Relaxed structures: Li2SrAsH

One point defect at a time was put into Li2SrAsH: H vacancy; Sr vacancy; Li interstitial. The perfect cell has 40 atoms. Its lattice was held, and the atoms relaxed.

Li2SrAsH (Cmcm), relaxed in r2SCAN:
{"group": "Cmcm", "cell": {"a": 4.236, "b": 11.129, "c": 7.31}, "sites": [["As", "4c", 0, 0.2846, 0.75], ["H", "4a", 0, 0, 0], ["Li", "8f", 0, 0.1662, 0.0624], ["Sr", "4c", 0, 0.4343, 0.25]]}

A neutral H vacancy in Li2SrAsH (Cmcm), 40-atom cell, spin-polarized, relaxed in r2SCAN:
{"group": "C2/m", "cell": {"a": 14.62, "b": 8.471, "c": 13.315, "beta": 123.3}, "sites": [["As", "4i", 0.2316, 0, 0.7136], ["As", "4i", 0.2335, 0.5, 0.7169], ["As", "8j", 0.0176, 0.2499, 0.7847], ["H", "2b", 0, 0.5, 0], ["H", "4f", 0.25, 0.25, 0.5], ["H", "4h", 0, 0.2519, 0.5], ["H", "4i", 0.2461, 0.5, 0.0017], ["Li", "4i", 0.0519, 0.5, 0.1667], ["Li", "4i", 0.0536, 0, 0.1688], ["Li", "4i", 0.1346, 0, 0.834], ["Li", "4i", 0.1354, 0.5, 0.8333], ["Li", "8j", 0.114, 0.2509, 0.6656], ["Li", "8j", 0.198, 0.2498, 0.3337], ["Sr", "4i", 0.0913, 0, 0.434], ["Sr", "4i", 0.093, 0.5, 0.4351], ["Sr", "8j", 0.161, 0.2564, 0.0665]]}

A neutral Sr vacancy in Li2SrAsH (Cmcm), 40-atom cell, spin-polarized, relaxed in r2SCAN:
{"group": "Fmm2", "cell": {"a": 8.471, "b": 14.62, "c": 22.258}, "sites": [["As", "4a", 0, 0, 0.2319], ["As", "4a", 0, 0, 0.7366], ["As", "8b", 0.25, 0.25, 0.2665], ["As", "8c", 0, 0.2484, 0.5136], ["As", "8d", 0.2439, 0, 0.482], ["H", "8c", 0, 0.1252, 0.8757], ["H", "8c", 0, 0.1269, 0.3739], ["H", "16e", 0.2068, 0.1383, 0.6273], ["Li", "8c", 0, 0.092, 0.9621], ["Li", "8c", 0, 0.0948, 0.4558], ["Li", "8c", 0, 0.1547, 0.2916], ["Li", "8c", 0, 0.1568, 0.7926], ["Li", "16e", 0.2446, 0.1499, 0.0458], ["Li", "16e", 0.2449, 0.0946, 0.7044], ["Sr", "4a", 0, 0, 0.5954], ["Sr", "8b", 0.25, 0.25, 0.4072], ["Sr", "8c", 0, 0.2398, 0.1539], ["Sr", "8d", 0.2496, 0, 0.3419]]}

A neutral Li interstitial in Li2SrAsH (Cmcm), 40-atom cell, relaxed in r2SCAN:
41
Lattice="-4.2356 0 -7.31 4.2356 0 -7.31 4.2356 -11.1288 0" pbc="T T T"
Li 4.251 -9.416 -11.408
Li 2.118 -3.844 -11.446
H 2.118 -5.721 -11.025
H -0.037 -0.118 -11.001
Li -0.022 -1.929 -10.519
Li 2.118 -7.557 -10.444
As 2.118 -2.47 -9.276
Sr 2.118 -10.528 -9.135
Sr 6.353 -10.52 -9.129
As -0.002 -8.051 -9.145
As 4.238 -8.051 -9.145
Sr 0.016 -4.951 -9.082
Sr 4.22 -4.951 -9.082
As -2.118 -2.493 -9.022
Li 6.353 -7.543 -7.805
Li 0.013 -1.904 -7.772
Li 4.222 -1.904 -7.772
Li 2.118 -7.487 -7.716
H 2.118 -5.557 -7.289
H 0.007 -0.101 -7.29
H 4.229 -0.101 -7.29
H 6.353 -5.722 -7.214
Li 2.118 -3.492 -7.096
Li 0.017 -9.397 -6.868
Li 4.219 -9.397 -6.868
Li -2.118 -3.846 -6.823
As 6.353 -8.875 -5.481
As 2.118 -8.79 -5.483
Li 2.118 -4.982 -5.542
As 0.069 -3.33 -5.5
As 4.166 -3.33 -5.5
Sr -2.118 -0.802 -5.487
Sr 2.118 -0.756 -5.462
Sr -0.213 -6.502 -5.428
Sr 4.448 -6.502 -5.428
Li 4.22 -9.416 -4.098
Li 2.118 -3.584 -3.877
H 2.118 -5.597 -3.791
H 0.037 -0.118 -3.691
Li 2.118 -7.486 -3.243
Li 0.022 -1.929 -3.209
